Computed properties of Y2PtAs2 (P63mc)

The starting structure is a calculated one, made by putting other elements into a structure from the Materials Project or the Crystallography Open Database and relaxing it with the learned potential PET-OMat.

The geometry is from PBEsol (our DFT code, 420 eV cutoff) under symmetry constraints. Values from the machine-learned potential PET-OMAD-S and r2SCAN (our DFT code) follow a separate relaxation.

Computing times, on virtual CPUs of a shared AMD EPYC server
Method | k-points | One run
PBEsol (our DFT code) | 9×9×2 | 37 s on 1 CPU
r2SCAN (our DFT code) | 9×9×2 | 35 s on 1 CPU
r2SCAN-L (VASP) | 9×9×2 | not given
OFR2 (VASP) | 9×9×2 | not given
HSE06 (our DFT code) | 9×9×2 | 83 s on 6 CPUs
PET-OMAD-S | n/a | under 1 s on 1 CPU
One run is the wall time to compute the 10-atom cell from scratch, at fixed geometry with those k-points, plus any analysis of its bands, orbitals and charges, which differs between methods.

PBEsol: This metal's shear constants change too much with the k-mesh or smearing to give. The density of states is a broadened average over interpolated bands, and can be 20% or more from the value at the Fermi level itself.

Hexagonal, P63mc (No. 186), with a = 4.244 Å, c = 13.672 Å
As 2a (0, 0, 0.3900), 2b (2/3, 1/3, 0.1480)
Y 2b (2/3, 1/3, 0.4994), 2b (1/3, 2/3, 0.2692)
Pt 2a (0, 0, 0.1179)

At 0 K, PBEsol finds no imaginary vibration at the zone centre.

Property | PBEsol | PET-OMAD-S | r2SCAN
Formation energy (eV/atom) | −1.362 | −1.358 | −1.543
Volume per atom (Å³) | 21.32 | 21.50 | 22.22
Bulk modulus (GPa) | 94 | 94 | 101
Density of states at E_F (states/eV per atom) | 0.12 | n/a | 0.16
Highest phonon at Γ (cm⁻¹) | 223 | 242 | 230

It has no band gap in PBEsol. It has none in HSE06 either.